Relaxed structures: Si4GeC3

In Si4GeC3, one C atom in 12 was replaced by P or Sb. All runs used one cell of 32 atoms, in which the atoms and the lattice relaxed.

P substituting for C in Si4GeC3 (P-43m), 1 in 12, relaxed in PBE (VASP):
{"group": "I-42m", "cell": {"a": 9.442, "c": 9.523}, "sites": [["C", "2b", 0, 0, 0.5], ["C", "4c", 0, 0.5, 0], ["C", "16j", 0.0009, 0.2548, 0.7431], ["Ge", "8i", 0.2494, 0.2494, 0.0017], ["P", "2a", 0, 0, 0], ["Si", "8i", 0.1128, 0.1128, 0.3671], ["Si", "8i", 0.1281, 0.1281, 0.8401], ["Si", "16j", 0.1088, 0.3867, 0.1344]]}

Sb substituting for C in Si4GeC3 (P-43m), 1 in 12, relaxed in PBE (VASP):
{"group": "I-42m", "cell": {"a": 9.513, "c": 9.627}, "sites": [["C", "2b", 0, 0, 0.5], ["C", "4c", 0, 0.5, 0], ["C", "16j", 0.0019, 0.2586, 0.7383], ["Ge", "8i", 0.2492, 0.2492, 0.0016], ["Sb", "2a", 0, 0, 0], ["Si", "8i", 0.1123, 0.1123, 0.3698], ["Si", "8i", 0.1378, 0.1378, 0.8262], ["Si", "16j", 0.106, 0.3866, 0.1328]]}
